Relaxed structures: W3MoGeSi7

One point defect at a time was put into W3MoGeSi7: W-on-Si antisite (site 1 of 5); Ge-on-Si antisite (site 2 of 5); W vacancy (next to 2 Ge and 8 Si). The perfect cell has 36 atoms. Its lattice was held, and the atoms relaxed.

A neutral W-on-Si antisite (site 1 of 5) in W3MoGeSi7 (Imm2), 36-atom cell, relaxed in r2SCAN:
{"group": "Imm2", "cell": {"a": 9.123, "b": 13.678, "c": 7.851}, "sites": [["Ge", "2b", 0, 0.5, 0.8309], ["Ge", "4d", 0, 0.1692, 0.8354], ["Mo", "2b", 0, 0.5, 0.497], ["Mo", "4d", 0, 0.1678, 0.4952], ["Si", "2a", 0, 0, 0.332], ["Si", "2b", 0, 0.5, 0.1682], ["Si", "4c", 0.246, 0.5, 0.3379], ["Si", "4c", 0.2482, 0, 0.1633], ["Si", "4d", 0, 0.1679, 0.1679], ["Si", "4d", 0, 0.3331, 0.6622], ["Si", "4d", 0, 0.3353, 0.3343], ["Si", "8e", 0.2476, 0.3337, 0.166], ["Si", "8e", 0.2496, 0.3329, 0.8337], ["W", "2a", 0, 0, 0.0027], ["W", "2a", 0, 0, 0.6636], ["W", "4c", 0.2494, 0, 0.4997], ["W", "4d", 0, 0.3343, 0.0026], ["W", "8e", 0.2459, 0.3321, 0.5025]]}

A neutral W-on-Si antisite (site 1 of 5) in W3MoGeSi7 (Imm2), 36-atom cell, relaxed in PBEsol:
{"group": "Imm2", "cell": {"a": 9.092, "b": 13.629, "c": 7.862}, "sites": [["Ge", "2b", 0, 0.5, 0.8304], ["Ge", "4d", 0, 0.1689, 0.8349], ["Mo", "2b", 0, 0.5, 0.4968], ["Mo", "4d", 0, 0.168, 0.4951], ["Si", "2a", 0, 0, 0.3325], ["Si", "2b", 0, 0.5, 0.1685], ["Si", "4c", 0.2465, 0.5, 0.3374], ["Si", "4c", 0.2484, 0, 0.1636], ["Si", "4d", 0, 0.1678, 0.1683], ["Si", "4d", 0, 0.3331, 0.6626], ["Si", "4d", 0, 0.3353, 0.334], ["Si", "8e", 0.2478, 0.3336, 0.1664], ["Si", "8e", 0.2496, 0.333, 0.8335], ["W", "2a", 0, 0, 0.0025], ["W", "2a", 0, 0, 0.6632], ["W", "4c", 0.2496, 0, 0.4996], ["W", "4d", 0, 0.3344, 0.0026], ["W", "8e", 0.246, 0.3321, 0.5026]]}

A neutral Ge-on-Si antisite (site 2 of 5) in W3MoGeSi7 (Imm2), 36-atom cell, relaxed in r2SCAN:
{"group": "Imm2", "cell": {"a": 9.123, "b": 13.678, "c": 7.851}, "sites": [["Ge", "2a", 0, 0, 0.3338], ["Ge", "2b", 0, 0.5, 0.8333], ["Ge", "4d", 0, 0.1669, 0.833], ["Mo", "2b", 0, 0.5, 0.4972], ["Mo", "4d", 0, 0.168, 0.4982], ["Si", "2a", 0, 0, 0.6643], ["Si", "2b", 0, 0.5, 0.1682], ["Si", "4c", 0.2497, 0.5, 0.3353], ["Si", "4c", 0.2499, 0.5, 0.6618], ["Si", "4d", 0, 0.1687, 0.1662], ["Si", "4d", 0, 0.3332, 0.6623], ["Si", "4d", 0, 0.3337, 0.3356], ["Si", "8e", 0.2473, 0.3332, 0.164], ["Si", "8e", 0.2495, 0.1666, 0.3361], ["W", "2a", 0, 0, 0.9993], ["W", "4c", 0.2498, 0, 0.5031], ["W", "4d", 0, 0.3335, 0.0025], ["W", "8e", 0.248, 0.3334, 0.5019]]}

A neutral Ge-on-Si antisite (site 2 of 5) in W3MoGeSi7 (Imm2), 36-atom cell, relaxed in PBEsol:
{"group": "Imm2", "cell": {"a": 9.092, "b": 13.629, "c": 7.862}, "sites": [["Ge", "2a", 0, 0, 0.3336], ["Ge", "2b", 0, 0.5, 0.8329], ["Ge", "4d", 0, 0.1669, 0.8326], ["Mo", "2b", 0, 0.5, 0.4971], ["Mo", "4d", 0, 0.168, 0.4981], ["Si", "2a", 0, 0, 0.6645], ["Si", "2b", 0, 0.5, 0.1685], ["Si", "4c", 0.2497, 0.5, 0.335], ["Si", "4c", 0.2497, 0.5, 0.6623], ["Si", "4d", 0, 0.1686, 0.1665], ["Si", "4d", 0, 0.3333, 0.6627], ["Si", "4d", 0, 0.3337, 0.3354], ["Si", "8e", 0.2476, 0.3332, 0.1643], ["Si", "8e", 0.2495, 0.1666, 0.3357], ["W", "2a", 0, 0, 0.9992], ["W", "4c", 0.2499, 0, 0.5031], ["W", "4d", 0, 0.3336, 0.0025], ["W", "8e", 0.248, 0.3334, 0.5019]]}

A neutral W vacancy (next to 2 Ge and 8 Si) in W3MoGeSi7 (Imm2), 36-atom cell, relaxed in r2SCAN:
{"group": "Imm2", "cell": {"a": 9.123, "b": 13.678, "c": 7.851}, "sites": [["Ge", "2b", 0, 0.5, 0.8302], ["Ge", "4d", 0, 0.1555, 0.841], ["Mo", "2b", 0, 0.5, 0.4966], ["Mo", "4d", 0, 0.1681, 0.4972], ["Si", "2a", 0, 0, 0.3372], ["Si", "2a", 0, 0, 0.6566], ["Si", "2b", 0, 0.5, 0.1669], ["Si", "4c", 0.2367, 0, 0.1575], ["Si", "4c", 0.2487, 0.5, 0.3386], ["Si", "4d", 0, 0.1659, 0.1657], ["Si", "4d", 0, 0.3321, 0.6648], ["Si", "4d", 0, 0.3336, 0.3343], ["Si", "8e", 0.2465, 0.3328, 0.1648], ["Si", "8e", 0.2476, 0.333, 0.8349], ["W", "4c", 0.2466, 0, 0.501], ["W", "4d", 0, 0.3338, 0.0024], ["W", "8e", 0.2489, 0.3339, 0.5016]]}

A neutral W vacancy (next to 2 Ge and 8 Si) in W3MoGeSi7 (Imm2), 36-atom cell, relaxed in PBEsol:
{"group": "Imm2", "cell": {"a": 9.092, "b": 13.629, "c": 7.862}, "sites": [["Ge", "2b", 0, 0.5, 0.8297], ["Ge", "4d", 0, 0.1554, 0.8409], ["Mo", "2b", 0, 0.5, 0.4966], ["Mo", "4d", 0, 0.1682, 0.4972], ["Si", "2a", 0, 0, 0.3369], ["Si", "2a", 0, 0, 0.6568], ["Si", "2b", 0, 0.5, 0.1673], ["Si", "4c", 0.2369, 0, 0.1576], ["Si", "4c", 0.2498, 0.5, 0.3385], ["Si", "4d", 0, 0.1651, 0.1657], ["Si", "4d", 0, 0.332, 0.6652], ["Si", "4d", 0, 0.3335, 0.334], ["Si", "8e", 0.2468, 0.3328, 0.165], ["Si", "8e", 0.2477, 0.333, 0.8347], ["W", "4c", 0.2467, 0, 0.501], ["W", "4d", 0, 0.3337, 0.0024], ["W", "8e", 0.2488, 0.3337, 0.5016]]}
